Relaxed structures: MoO3

In MoO3, a fraction x of the Mo atoms was replaced by W. Every composition used one cell of 8 atoms with 2 of these sites, and the atoms and the lattice relaxed.

MoO3 (Cc), relaxed in PBEsol (VASP):
{"group": "Cc", "cell": {"a": 9.312, "b": 5.371, "c": 5.438, "beta": 125.2}, "sites": [["Mo", "4a", 0.0009, 0.2464, 0.9998], ["O", "4a", 0.003, 0.4966, 0.3006], ["O", "4a", 0.0434, 0.0016, 0.8333], ["O", "4a", 0.2723, 0.2905, 0.3171]]}

WO3 (Cc), relaxed in PBEsol (VASP) (doubtful):
{"group": "Cc", "cell": {"a": 9.328, "b": 5.4, "c": 5.423, "beta": 125.48}, "sites": [["O", "4a", 0.2344, 0.2258, 0.7776], ["O", "4a", 0.4739, 0.4979, 0.76], ["O", "4a", 0.4983, 0.0052, 0.2906], ["W", "4a", 0.4737, 0.2484, 0.9831]]}

WO3 (Cc), relaxed in r2SCAN (GPAW):
{"group": "Cc", "cell": {"a": 9.255, "b": 5.327, "c": 5.438, "beta": 125.95}, "sites": [["O", "4a", 0.0173, 0.4873, 0.8187], ["O", "4a", 0.2354, 0.1899, 0.7805], ["O", "4a", 0.4563, 0.4898, 0.7384], ["W", "4a", 0.4713, 0.2442, 0.9736]]}
